Relaxed structures from a DFT study of interstitial Ta in AlP (F-43m)

They can include metastable forms and reference structures, such as a clean host or a free molecule. Learned potentials proposed many of the starting structures, and made any amorphous part.

A periodic cell (Al64P64Ta, net moment 1 μB), relaxed in r2SCAN:
129
Lattice="-10.9567 0 10.9567 0 10.9567 10.9567 -10.9567 10.9567 0" pbc="T T T"
Al -2.734 0.014 2.735
Al -5.478 2.741 2.741
Al -8.219 5.481 2.736
Al -2.744 5.477 2.743
Al -5.485 8.219 2.735
Al -8.224 10.959 2.741
P -4.111 4.109 4.111
P -6.849 6.85 4.108
P -9.588 9.588 4.107
P -12.322 12.337 4.108
Al -8.216 2.735 5.479
Al -2.74 2.74 5.479
Al -10.956 5.481 5.477
Al -5.48 5.479 5.479
Al -8.217 8.22 5.477
Al -2.738 8.218 5.484
Al -10.953 10.96 5.472
P -6.848 4.108 6.848
P -4.111 6.849 6.849
P -9.585 6.851 6.847
P -12.326 9.581 6.832
P -6.848 9.591 6.848
P -15.065 12.326 6.847
P -9.579 12.335 6.836
P -12.328 15.068 6.848
Al -10.954 2.741 8.218
Al -8.215 5.479 8.216
Al -2.74 5.48 8.22
Al -10.957 8.219 8.212
Al -5.478 8.22 8.219
Al -13.679 10.962 8.196
Al -8.213 10.968 8.213
Al -2.741 10.959 8.224
Al -16.437 13.692 8.217
Al -10.983 13.664 8.199
Al -10.943 19.169 8.238
Al -16.334 8.318 8.3
Al -8.376 16.355 8.364
P -9.584 4.11 9.585
P -12.323 6.843 9.58
P -6.847 6.851 9.588
P -15.013 9.627 9.639
P -9.574 9.584 9.577
P -4.106 9.587 9.588
P -17.809 12.324 9.584
P -12.331 12.314 9.592
P -6.833 12.337 9.575
P -15.071 15.068 9.584
P -12.331 17.807 9.592
P -9.658 14.98 9.658
Al -10.945 10.942 10.949
Al -13.706 13.693 10.948
Al -8.241 19.169 10.937
Al -10.961 0.012 10.961
Al -8.216 2.741 10.955
Al -13.697 2.75 10.955
Al -10.951 5.477 10.953
Al -5.477 5.48 10.959
Al -13.675 8.194 10.975
Al -8.21 8.219 10.961
Al -16.458 10.962 10.971
Al -5.471 10.959 10.954
Al -8.195 13.665 10.981
Al -10.98 16.444 10.98
Al -13.693 19.176 10.961
P -12.326 4.119 12.326
P -15.072 6.844 12.326
P -9.58 6.844 12.326
P -17.822 9.579 12.322
P -12.325 9.588 12.326
P -6.83 9.579 12.33
P -20.544 12.337 12.329
P -15.064 12.315 12.323
P -9.586 12.315 12.331
P -4.109 12.337 12.322
P -12.326 15.046 12.327
P -17.808 15.071 12.329
P -6.844 15.072 12.323
P -15.061 17.806 12.325
P -9.592 17.807 12.328
P -12.327 20.554 12.326
Al -10.955 2.75 13.697
Al -10.976 8.194 13.678
Al -13.705 10.942 13.704
Al -8.193 10.961 13.682
Al -16.456 13.666 13.672
Al -10.945 13.693 13.705
Al -19.163 16.444 13.714
Al -13.67 16.445 13.674
Al -16.412 19.168 13.716
Al -10.959 19.177 13.693
P -9.638 9.627 15.015
P -14.994 14.982 14.996
P -12.328 6.843 15.073
P -15.078 9.583 15.076
P -17.819 12.337 15.076
P -12.322 12.315 15.061
P -6.842 12.324 15.069
P -20.548 15.083 15.063
P -9.582 15.068 15.069
P -17.779 17.802 15.081
P -12.321 17.808 15.062
P -15.057 20.564 15.058
Al -16.276 16.359 16.29
Al -8.316 8.314 16.353
Al -16.44 10.967 16.439
Al -19.173 13.741 16.443
Al -21.902 16.439 16.448
Al -13.71 19.173 16.414
Al -16.43 21.902 16.438
Al -10.973 10.962 16.456
Al -13.669 13.665 16.455
P -12.326 9.579 17.819
P -15.074 12.335 17.816
P -9.586 12.325 17.806
P -17.807 15.147 17.804
P -12.324 15.068 17.807
P -20.538 17.8 17.83
Ta -17.804 17.797 17.805
P -15.069 17.803 17.779
P -17.805 20.554 17.805
Al -16.437 13.743 19.165
Al -13.707 16.441 19.162
Al -19.178 21.903 19.174
P -12.329 12.337 20.544
P -15.061 15.082 20.545
P -17.833 17.803 20.527
P -20.553 20.563 20.549
Al -16.445 16.445 21.894

A periodic cell (Al64P64Ta, charge +2, net moment 3 μB), relaxed in r2SCAN:
129
Lattice="-10.9567 0 10.9567 0 10.9567 10.9567 -10.9567 10.9567 0" pbc="T T T"
Al -0.011 0.01 0.012
Al -2.728 2.727 0.011
Al -8.238 8.237 0.001
Al -2.728 0.01 2.728
Al -5.469 2.741 2.743
Al -0.011 2.726 2.728
Al -8.213 5.482 2.745
Al -2.743 5.466 2.743
Al -10.954 8.225 2.742
Al -5.482 8.212 2.745
Al -8.229 10.952 2.742
P -4.115 4.113 4.115
P -6.848 6.848 4.11
P -9.582 9.581 4.114
P -12.327 12.326 4.112
Al -5.46 0 5.46
Al -8.214 2.744 5.482
Al -2.742 2.74 5.469
Al -10.953 5.482 5.483
Al -5.483 5.481 5.483
Al -13.697 8.237 5.458
Al -8.214 8.212 5.483
Al -2.744 8.212 5.482
Al -10.954 10.952 5.467
Al -5.484 10.952 5.483
Al -8.238 13.697 5.459
Al -10.956 16.416 5.461
P -6.849 4.109 6.848
P -9.588 6.848 6.848
P -4.11 6.848 6.847
P -12.327 9.581 6.845
P -6.848 9.587 6.848
P -15.072 12.325 6.846
P -9.581 12.327 6.843
P -12.325 15.072 6.845
Al -8.235 0 8.236
Al -10.954 2.74 8.227
Al -5.482 2.744 8.214
Al -8.214 5.482 8.214
Al -2.744 5.482 8.213
Al -10.953 8.212 8.214
Al -5.483 8.212 8.214
Al 0 8.236 8.238
Al -13.664 10.987 8.194
Al -8.213 10.952 8.213
Al -2.742 10.952 8.228
Al -10.987 13.663 8.191
Al -5.459 13.696 8.238
Al -16.29 8.362 8.363
Al -8.362 16.29 8.362
P -9.582 4.113 9.581
P -12.328 6.843 9.582
P -6.849 6.848 9.587
P -9.579 9.579 9.578
P -4.113 9.581 9.582
P -17.806 12.325 9.581
P -12.326 12.328 9.597
P -6.843 12.327 9.581
P -15.073 15.074 9.58
P -12.325 17.807 9.581
P -14.979 9.67 9.674
P -9.67 14.979 9.671
Al -10.945 10.945 10.944
Al -13.707 13.707 10.946
Al -8.227 2.74 10.954
Al -10.954 5.465 10.953
Al -5.483 5.482 10.952
Al -13.663 8.191 10.989
Al -8.214 8.213 10.952
Al -2.741 8.225 10.954
Al -16.459 10.986 10.989
Al -5.467 10.952 10.954
Al -8.191 13.663 10.988
Al -5.461 16.416 10.956
Al -10.986 16.458 10.987
P -12.327 4.112 12.327
P -15.072 6.844 12.325
P -9.582 6.844 12.327
P -17.808 9.58 12.326
P -12.327 9.599 12.326
P -6.845 9.581 12.326
P -20.541 12.326 12.326
P -15.056 12.327 12.327
P -9.598 12.328 12.325
P -4.112 12.326 12.327
P -17.809 15.072 12.328
P -12.326 15.057 12.326
P -6.844 15.072 12.325
P -15.072 17.808 12.328
P -9.58 17.807 12.325
P -12.326 20.54 12.326
Al -8.235 5.459 13.696
Al -10.989 8.191 13.663
Al -5.458 8.236 13.695
Al -13.709 10.944 13.709
Al -8.194 10.988 13.663
Al -16.461 13.663 13.666
Al -10.946 13.708 13.707
Al -13.665 16.459 13.665
P -9.674 9.671 14.978
P -14.982 14.98 14.982
P -12.325 6.844 15.071
P -15.075 9.58 15.075
P -17.81 12.328 15.072
P -12.328 12.327 15.055
P -6.846 12.325 15.071
P -20.553 15.059 15.056
P -9.581 15.074 15.073
P -17.802 17.806 15.1
P -12.329 17.808 15.072
P -15.059 20.554 15.057
Al -8.363 8.363 16.289
Al -16.291 16.289 16.29
Al -10.989 10.987 16.458
Al -13.665 13.663 16.461
P -12.326 9.581 17.807
P -15.072 12.328 17.81
P -9.581 12.325 17.806
P -17.806 15.101 17.805
P -12.328 15.072 17.809
P -20.509 17.806 17.808
Ta -17.806 17.807 17.804
P -15.101 17.806 17.801
P -17.805 20.51 17.805
Al -13.697 16.416 19.192
P -12.326 12.326 20.541
P -17.809 17.806 20.509
P -15.058 15.059 20.553
P -20.551 20.554 20.551

A periodic cell (Al64P64Ta, charge +4, net moment 1 μB), relaxed in r2SCAN:
129
Lattice="-10.9567 0 10.9567 0 10.9567 10.9567 -10.9567 10.9567 0" pbc="T T T"
Al -2.743 2.749 0.018
Al -0.122 0.126 0.116
Al -5.383 5.402 0.1
Al -8.232 8.247 0.242
Al -2.736 0.017 2.741
Al -5.46 2.747 2.737
Al -0.011 2.744 2.744
Al -2.737 5.466 2.741
Al -8.203 5.47 2.783
Al -10.956 8.224 2.78
Al -5.463 8.212 2.785
Al -8.219 10.965 2.781
P -4.109 4.116 4.116
P -6.847 6.855 4.122
P -9.58 9.588 4.121
P -12.319 12.325 4.115
Al -5.362 0.125 5.355
Al -0.11 5.388 5.369
Al -2.734 2.744 5.466
Al -8.209 2.783 5.474
Al -10.946 5.491 5.489
Al -5.479 5.485 5.484
Al -13.653 8.224 5.477
Al -8.214 8.221 5.496
Al -2.779 8.216 5.472
Al -10.95 10.954 5.484
Al -5.486 10.956 5.489
Al -8.222 13.661 5.474
P -9.584 6.855 6.85
P -6.85 4.125 6.852
P -4.119 6.857 6.851
P -12.313 9.588 6.854
P -6.847 9.593 6.85
P -15.056 12.338 6.876
P -9.582 12.32 6.852
P -12.327 15.067 6.873
Al -8.235 0.198 8.206
Al -10.961 2.784 8.226
Al -5.475 2.78 8.212
Al -13.653 5.47 8.231
Al -8.216 5.5 8.218
Al -2.775 5.479 8.21
Al -16.192 8.239 8.207
Al -10.938 8.221 8.22
Al -5.493 8.222 8.218
Al -0.2 8.252 8.209
Al -8.214 10.947 8.22
Al -13.653 10.965 8.215
Al -2.779 10.968 8.226
Al -10.959 13.661 8.213
Al -5.463 13.66 8.231
Al -8.22 16.194 8.211
P -9.582 4.125 9.584
P -12.313 6.855 9.587
P -6.848 6.855 9.586
P -15.021 9.624 9.63
P -9.584 9.593 9.586
P -4.119 9.589 9.584
P -12.325 12.334 9.598
P -6.847 12.32 9.587
P -17.786 12.355 9.606
P -9.615 15.027 9.626
P -15.065 15.072 9.596
P -12.349 17.791 9.602
Al -5.486 5.49 10.948
Al -8.217 8.222 10.94
Al -10.946 10.955 10.947
Al -8.223 2.78 10.96
Al -10.951 5.485 10.955
Al -13.651 8.212 10.971
Al -2.775 8.226 10.958
Al -16.417 10.983 10.974
Al -5.478 10.956 10.955
Al -13.694 13.704 10.957
Al -8.203 13.66 10.97
Al -10.971 16.426 10.971
P -12.319 4.116 12.326
P -15.051 6.876 12.341
P -9.584 6.857 12.315
P -12.323 9.609 12.327
P -6.85 9.589 12.315
P -20.516 12.338 12.336
P -15.059 12.345 12.331
P -9.597 12.332 12.327
P -4.109 12.325 12.326
P -17.795 15.072 12.326
P -12.332 15.071 12.33
P -6.864 15.066 12.334
P -15.065 17.799 12.325
P -12.331 20.518 12.335
P -17.76 9.624 12.371
P -9.61 17.77 12.369
Al -8.225 5.478 13.658
Al -10.963 8.215 13.654
Al -5.475 8.226 13.657
Al -13.697 10.967 13.694
Al -8.209 10.968 13.654
Al -16.434 13.704 13.697
Al -10.957 13.706 13.693
Al -13.694 16.441 13.695
P -9.623 9.629 15.027
P -17.787 17.79 15.04
P -12.338 6.882 15.054
P -15.063 9.609 15.068
P -17.792 12.334 15.066
P -12.336 12.348 15.054
P -6.873 12.344 15.053
P -20.519 15.068 15.064
P -15.06 15.07 15.058
P -9.597 15.07 15.068
P -12.324 17.798 15.067
P -15.057 20.518 15.06
Al -8.229 8.246 16.228
Al -10.979 10.986 16.412
Al -13.698 13.706 16.434
Al -16.419 16.425 16.418
P -12.362 9.63 17.769
P -15.063 12.332 17.794
P -9.62 12.365 17.773
P -17.763 15.025 17.774
P -12.324 15.07 17.794
P -20.531 17.751 17.816
P -15.021 17.771 17.778
P -17.753 20.53 17.808
Ta -19.177 19.175 19.17
P -12.34 12.346 20.52
P -15.062 15.07 20.529
P -17.798 17.8 20.547
P -20.542 20.532 20.602

A periodic cell (Al27P27Ta, charge +3, net moment 2 μB), relaxed in r2SCAN:
55
Lattice="-8.2175 0 8.2175 0 8.2175 8.2175 -8.2175 8.2175 0" pbc="T T T"
Al -2.757 5.273 2.751
Al -10.956 8.214 2.751
Al -5.682 8.246 2.794
Al -8.24 10.936 2.764
P -6.882 6.81 4.149
P -9.593 9.579 4.123
P -4.138 4.077 4.153
Al -8.214 2.747 5.496
Al -5.494 5.461 5.506
Al -13.675 8.211 5.47
Al -8.23 8.222 5.484
Al -10.944 10.939 5.48
Al -5.548 11.059 5.545
Al -8.155 13.661 5.546
Al -2.802 8.258 5.685
P -9.572 6.821 6.837
P -12.347 9.611 6.841
P -6.841 9.58 6.85
P -9.608 12.351 6.84
P -6.858 4.109 6.87
P -4.138 6.813 6.89
Al -10.889 8.281 8.053
Al -8.137 11.062 8.148
Al -5.483 2.747 8.223
Al -8.217 5.473 8.226
Al -5.47 8.227 8.239
Al -2.753 10.94 8.244
Al -5.533 13.661 8.151
Al -8.238 16.425 8.245
Al -10.95 13.701 8.251
P -9.508 9.621 9.53
P -9.57 4.083 9.578
P -12.336 6.831 9.621
P -6.822 6.822 9.576
P -15.092 9.614 9.574
P -4.105 9.581 9.601
P -12.343 12.332 9.585
P -6.824 12.353 9.615
P -9.592 15.067 9.601
Al -8.029 8.275 10.909
Al -10.938 11.069 10.941
Ta -10.96 8.237 10.963
Al -5.463 10.941 10.953
Al -13.673 13.707 10.975
Al -8.24 13.697 10.958
P -9.604 6.842 12.325
P -15.086 12.348 12.306
P -9.575 12.325 12.345
P -12.32 15.07 12.334
P -12.384 9.6 12.39
P -6.825 9.617 12.36
Al -10.96 13.702 13.68
P -9.57 9.61 15.097
P -12.3 12.341 15.081
P -15.067 15.105 15.07

A periodic cell (Al27P27Ta, charge +5), relaxed in HSE06:
55
Lattice="-8.2175 0 8.2175 0 8.2175 8.2175 -8.2175 8.2175 0" pbc="T T T"
Al -0.117 0.113 0.118
Al -2.629 2.626 0.113
Al -5.469 5.481 0.256
Al -2.623 0.115 2.625
Al -0.113 2.624 2.63
Al -5.464 2.764 2.769
Al -8.186 5.482 2.777
Al -2.768 5.458 2.771
Al -5.49 8.182 2.777
P -4.119 4.116 4.122
P -6.838 6.835 4.124
P -9.581 9.583 4.165
Al -5.481 0.256 5.479
Al -8.192 2.766 5.496
Al -2.767 2.765 5.468
Al -10.707 5.479 5.493
Al -5.479 5.471 5.481
Al -0.254 5.483 5.47
Al -8.185 8.181 5.473
Al -2.774 8.183 5.493
Al -5.479 10.707 5.482
P -6.839 4.117 6.84
P -4.122 6.835 6.839
P -9.557 6.888 6.896
P -12.29 9.621 6.89
P -6.883 9.56 6.886
P -9.616 12.296 6.88
Al -5.496 2.765 8.194
Al -8.191 5.456 8.192
Al -2.772 5.484 8.189
Al -10.942 8.236 8.237
Al -5.466 8.184 8.188
Al -8.226 10.95 8.228
P -9.59 4.152 9.59
P -12.283 6.889 9.623
P -6.895 6.89 9.555
P -15.015 9.582 9.597
P -9.591 9.607 9.587
P -4.159 9.586 9.585
P -12.3 12.296 9.562
P -6.878 12.294 9.618
P -9.587 15.005 9.591
Al -5.493 5.483 10.707
Al -8.238 8.239 10.938
Al -10.952 10.951 10.95
P -9.621 6.892 12.282
P -12.294 9.56 12.295
P -6.891 9.622 12.287
P -15.063 12.316 12.336
P -9.563 12.294 12.3
P -12.325 15.053 12.332
Ta -13.697 13.693 13.701
P -9.594 9.585 15.016
P -12.329 12.316 15.065
P -15.067 15.053 15.069

A periodic cell (Al27P27Ta, charge +4, net moment 1 μB), relaxed in HSE06:
55
Lattice="-8.2175 0 8.2175 0 8.2175 8.2175 -8.2175 8.2175 0" pbc="T T T"
Al -0.11 0.102 0.105
Al -2.659 2.672 0.092
Al -5.486 5.502 0.231
Al -2.64 0.101 2.632
Al -0.095 2.659 2.646
Al -5.466 2.755 2.768
Al -8.19 5.473 2.771
Al -2.762 5.462 2.77
Al -5.489 8.19 2.768
P -4.119 4.115 4.12
P -6.842 6.838 4.12
P -9.585 9.589 4.151
Al -5.492 0.183 5.475
Al -8.196 2.755 5.495
Al -2.765 2.757 5.47
Al -10.73 5.498 5.478
Al -5.48 5.473 5.481
Al -0.208 5.506 5.475
Al -8.194 8.19 5.472
Al -2.762 8.193 5.494
Al -5.479 10.721 5.481
P -6.842 4.115 6.841
P -4.119 6.839 6.84
P -9.557 6.885 6.893
P -12.31 9.608 6.871
P -6.88 9.556 6.884
P -9.609 12.304 6.866
Al -5.493 2.759 8.196
Al -8.193 5.461 8.198
Al -2.77 5.476 8.191
Al -10.952 8.234 8.227
Al -5.466 8.191 8.196
Al -8.227 10.953 8.223
P -9.588 4.156 9.591
P -12.285 6.885 9.622
P -6.891 6.891 9.56
P -15.026 9.589 9.594
P -9.595 9.604 9.581
P -4.15 9.593 9.583
P -12.311 12.303 9.57
P -6.87 12.292 9.614
P -9.589 15.006 9.59
Al -5.49 5.503 10.747
Al -8.237 8.24 10.942
Al -10.953 10.951 10.95
P -9.616 6.89 12.29
P -12.294 9.556 12.298
P -6.88 9.608 12.3
P -15.054 12.275 12.342
P -9.565 12.292 12.307
P -12.275 15.039 12.314
Ta -13.698 13.694 13.697
P -9.599 9.597 15.032
P -12.329 12.303 15.063
P -15.084 15.04 15.124

A periodic cell (Al27P27Ta, charge +3, net moment 2 μB), relaxed in HSE06:
55
Lattice="-8.2175 0 8.2175 0 8.2175 8.2175 -8.2175 8.2175 0" pbc="T T T"
Al -2.707 2.702 0.021
Al -5.504 5.487 0.021
Al -8.205 8.211 0.014
Al -8.195 5.489 2.717
Al -10.92 8.201 2.729
Al -5.492 8.218 2.732
Al -8.218 10.916 2.733
Al -5.457 2.733 2.762
Al -2.74 5.458 2.763
P -4.098 4.098 4.121
P -6.822 6.83 4.116
P -9.59 9.58 4.122
Al -8.222 8.183 5.425
Al -8.193 2.699 5.512
Al -5.455 5.458 5.481
Al -13.709 8.201 5.514
Al -10.956 10.95 5.482
Al -8.216 13.706 5.527
Al -10.8 5.602 5.621
Al -5.693 10.836 5.706
P -6.824 4.096 6.849
P -4.088 6.831 6.845
P -12.319 9.581 6.847
P -9.498 6.895 6.944
P -9.582 12.307 6.855
P -6.933 9.442 6.96
Al -8.207 5.389 8.231
Al -11.018 8.184 8.216
Al -5.394 8.184 8.246
Al -13.705 10.92 8.222
Al -8.208 10.982 8.231
Al -10.908 13.706 8.223
P -6.918 6.899 9.517
P -9.483 9.443 9.505
P -9.59 4.094 9.613
P -12.326 6.83 9.616
P -15.059 9.583 9.596
P -4.095 9.582 9.613
P -12.294 12.306 9.644
P -6.832 12.305 9.605
P -9.568 15.062 9.594
Al -5.612 5.602 10.835
Al -10.721 10.841 10.757
Al -8.193 8.184 11.038
P -9.592 6.83 12.347
P -6.823 9.58 12.339
P -12.315 9.686 12.341
Ta -12.316 12.262 12.341
P -9.61 12.306 12.321
P -12.315 14.995 12.339
P -15.019 12.303 12.359
Al -10.92 8.22 13.731
P -12.338 12.305 15.033
P -9.569 9.583 15.084
P -15.062 15.061 15.085

A periodic cell (Al27P27Ta, charge +2, net moment 3 μB), relaxed in HSE06:
55
Lattice="-8.2175 0 8.2175 0 8.2175 8.2175 -8.2175 8.2175 0" pbc="T T T"
Al -8.206 8.201 0.013
Al -10.929 8.195 2.738
Al -5.485 8.203 2.736
Al -8.201 10.922 2.741
Al -5.462 2.729 2.759
Al -2.734 5.456 2.759
P -4.098 4.095 4.122
P -6.83 6.824 4.115
P -9.585 9.58 4.118
Al -8.207 8.199 5.436
Al -5.461 5.456 5.486
Al -13.7 8.194 5.508
Al -2.712 8.204 5.507
Al -10.951 10.947 5.486
Al -8.2 13.693 5.511
Al -10.803 5.605 5.636
Al -5.607 10.797 5.633
P -6.828 4.085 6.851
P -4.09 6.824 6.854
P -9.492 6.911 6.946
P -6.912 9.491 6.938
P -12.32 9.58 6.852
P -9.583 12.316 6.854
Al -8.206 5.397 8.231
Al -11.002 8.199 8.231
Al -5.409 8.199 8.231
Al -13.697 10.922 8.235
Al -2.716 10.923 8.227
Al -8.207 10.989 8.231
Al -10.926 13.692 8.236
Al -5.487 13.694 8.227
P -6.922 6.913 9.515
P -9.5 9.491 9.525
P -9.585 4.085 9.61
P -12.322 6.824 9.608
P -15.058 9.571 9.596
P -4.093 9.58 9.61
P -12.309 12.312 9.638
P -6.831 12.316 9.607
P -9.573 15.057 9.596
Al -5.611 5.606 10.826
Al -10.806 10.797 10.829
Al -8.206 8.199 11.027
Al -8.212 13.694 10.95
P -9.583 6.824 12.347
P -12.317 9.611 12.338
P -6.828 9.58 12.344
P -15.015 12.312 12.346
Ta -12.317 12.32 12.338
P -9.616 12.314 12.332
P -12.315 15.015 12.34
Al -8.212 10.923 13.721
P -12.322 12.314 15.041
P -9.574 9.571 15.082
P -15.059 15.057 15.083

A periodic cell (Al27P27Ta, charge +1, net moment 2 μB), relaxed in HSE06:
55
Lattice="-8.2175 0 8.2175 0 8.2175 8.2175 -8.2175 8.2175 0" pbc="T T T"
Al -2.76 5.465 2.736
Al -8.227 10.938 2.732
P -4.121 4.092 4.1
P -6.853 6.827 4.079
P -9.607 9.572 4.094
Al -8.224 8.194 5.419
Al -2.753 2.721 5.468
Al -5.484 5.465 5.46
Al -8.228 13.683 5.5
Al -10.828 5.571 5.612
Al -5.657 10.854 5.599
P -6.85 4.088 6.824
P -4.1 6.825 6.827
P -12.345 9.572 6.83
P -9.598 12.303 6.839
P -9.518 6.898 6.918
P -6.911 9.484 6.91
Al -8.22 5.405 8.217
Al -11.019 8.194 8.211
Al -5.428 8.182 8.217
Al -0.01 8.216 8.211
Al -13.706 10.938 8.211
Al -2.751 10.939 8.198
Al -8.225 10.963 8.209
Al -10.937 13.681 8.211
Al -5.513 13.679 8.194
P -6.911 6.881 9.524
P -9.523 9.481 9.52
P -9.614 4.088 9.589
P -12.358 6.828 9.585
P -15.079 9.589 9.577
P -4.109 9.576 9.589
P -12.311 12.32 9.576
P -6.858 12.311 9.58
P -9.591 15.064 9.569
Al -5.613 5.533 10.83
Al -10.834 10.846 10.78
Al -13.711 8.231 10.944
Al -5.488 10.94 10.95
Al -8.245 13.678 10.926
Al -10.959 16.396 10.945
Al -8.219 8.181 11.008
P -9.61 6.825 12.336
P -12.332 9.642 12.318
P -6.849 9.576 12.328
P -15.085 12.323 12.341
Ta -12.347 12.327 12.309
P -9.643 12.316 12.307
P -12.322 15.012 12.331
Al -10.963 8.226 13.691
Al -8.242 10.939 13.685
Al -13.711 16.395 13.695
P -12.346 12.319 15.018
P -9.598 9.585 15.058
P -15.087 15.064 15.065

A periodic cell (Al27P27Ta, net moment 1 μB), relaxed in HSE06:
55
Lattice="-8.2175 0 8.2175 0 8.2175 8.2175 -8.2175 8.2175 0" pbc="T T T"
Al -2.758 5.467 2.735
Al -8.218 10.943 2.749
P -4.12 4.089 4.101
P -6.85 6.825 4.079
P -9.603 9.573 4.098
Al -8.236 8.175 5.426
Al -5.482 5.467 5.466
Al -10.875 5.556 5.542
Al -10.964 10.938 5.476
Al -8.212 13.672 5.492
Al -5.641 10.86 5.609
P -6.846 4.084 6.827
P -4.091 6.824 6.83
P -12.347 9.575 6.835
P -9.593 12.309 6.845
P -9.555 6.857 6.887
P -6.914 9.477 6.9
Al -8.227 5.408 8.211
Al -11.018 8.177 8.202
Al -5.437 8.175 8.217
Al -13.692 10.948 8.225
Al -8.228 10.95 8.211
Al -2.764 10.948 8.193
Al -10.941 13.672 8.23
Al -5.516 13.674 8.188
P -6.901 6.858 9.535
P -9.542 9.478 9.523
P -9.611 4.083 9.591
P -12.365 6.825 9.586
P -15.077 9.595 9.58
P -4.109 9.574 9.582
P -12.307 12.313 9.593
P -6.863 12.311 9.574
P -9.587 15.075 9.567
Al -10.812 10.864 10.812
Al -5.579 5.551 10.876
Al -5.491 10.939 10.943
Al -8.243 13.679 10.925
Al -13.706 8.237 10.955
Al -8.221 8.175 10.995
Al -10.962 16.404 10.95
P -9.608 6.823 12.34
P -12.34 9.647 12.316
P -6.854 9.575 12.321
P -15.071 12.311 12.346
Ta -12.337 12.315 12.318
P -9.601 12.318 12.287
P -12.339 15.064 12.316
Al -10.972 8.237 13.678
Al -8.238 10.946 13.671
Al -13.71 16.405 13.687
P -12.371 12.315 15.042
P -9.601 9.595 15.051
P -15.09 15.074 15.064
Al -8.229 8.228 16.424

A periodic cell (Al27P27Ta, charge -1), relaxed in HSE06:
55
Lattice="-8.2175 0 8.2175 0 8.2175 8.2175 -8.2175 8.2175 0" pbc="T T T"
Al -2.74 5.478 2.741
Al -8.189 10.959 2.769
P -4.108 4.103 4.113
P -6.843 6.838 4.087
P -9.589 9.588 4.106
Al -8.212 8.201 5.442
Al -5.48 5.479 5.481
Al -10.948 10.951 5.49
Al -10.877 5.573 5.564
Al -5.572 10.855 5.575
P -6.838 4.084 6.841
P -4.085 6.836 6.843
P -12.334 9.587 6.849
P -9.54 6.882 6.898
P -6.889 9.526 6.898
P -9.583 12.335 6.853
Al -8.223 0.014 8.215
Al -8.215 5.424 8.222
Al -10.996 8.201 8.225
Al -5.432 8.201 8.221
Al -13.67 10.958 8.248
Al -8.214 10.983 8.223
Al -10.948 13.68 8.248
P -6.89 6.882 9.547
P -9.538 9.526 9.547
P -9.596 4.085 9.6
P -12.351 6.837 9.595
P -15.068 9.596 9.588
P -4.097 9.59 9.596
P -12.311 12.342 9.603
P -6.849 12.34 9.589
P -9.582 15.086 9.579
Al -5.555 5.57 10.882
Al -10.864 10.857 10.861
Al -13.69 8.24 10.965
Al -8.216 8.201 11.004
Al -5.486 10.954 10.952
Al -8.248 13.686 10.951
Al -10.961 16.409 10.97
P -12.334 9.603 12.32
P -6.843 9.59 12.34
P -15.048 12.342 12.342
Ta -12.328 12.34 12.327
P -9.606 12.35 12.307
P -12.326 15.063 12.33
P -9.592 6.836 12.352
Al -10.971 8.24 13.683
Al -8.247 10.965 13.67
Al -16.405 13.679 13.705
Al -13.686 16.408 13.694
P -9.596 9.6 15.058
P -12.346 12.349 15.053
P -15.076 15.086 15.073
Al -10.983 10.964 16.41
Al -13.705 13.686 16.408

A periodic cell (Al27P27Ta, charge +5), relaxed in DD-RSH-CAM:
55
Lattice="-8.2175 0 8.2175 0 8.2175 8.2175 -8.2175 8.2175 0" pbc="T T T"
Al -0.117 0.114 0.119
Al -2.629 2.625 0.113
Al -5.468 5.481 0.255
Al -2.622 0.115 2.625
Al -0.114 2.623 2.629
Al -5.464 2.765 2.77
Al -8.186 5.482 2.777
Al -2.768 5.457 2.772
Al -5.49 8.181 2.777
P -4.119 4.117 4.122
P -6.837 6.834 4.124
P -9.581 9.583 4.167
Al -5.481 0.255 5.479
Al -8.192 2.766 5.496
Al -2.767 2.765 5.468
Al -10.709 5.479 5.493
Al -5.479 5.471 5.481
Al -0.253 5.483 5.47
Al -8.185 8.18 5.473
Al -2.774 8.182 5.492
Al -5.479 10.709 5.482
P -6.839 4.118 6.84
P -4.122 6.834 6.839
P -9.557 6.888 6.897
P -12.29 9.622 6.891
P -6.883 9.559 6.886
P -9.616 12.296 6.881
Al -5.496 2.765 8.194
Al -8.191 5.456 8.192
Al -2.773 5.484 8.189
Al -10.942 8.236 8.237
Al -5.466 8.183 8.188
Al -8.226 10.951 8.228
P -9.59 4.154 9.59
P -12.283 6.889 9.623
P -6.896 6.891 9.554
P -15.014 9.583 9.597
P -9.591 9.608 9.587
P -4.16 9.586 9.584
P -12.3 12.296 9.562
P -6.878 12.294 9.618
P -9.587 15.003 9.591
Al -5.493 5.483 10.709
Al -8.238 8.239 10.938
Al -10.952 10.951 10.951
P -9.621 6.893 12.282
P -12.294 9.56 12.295
P -6.892 9.622 12.287
P -15.065 12.314 12.334
P -9.563 12.294 12.3
P -12.323 15.054 12.331
Ta -13.697 13.693 13.701
P -9.594 9.585 15.014
P -12.328 12.315 15.067
P -15.068 15.055 15.071
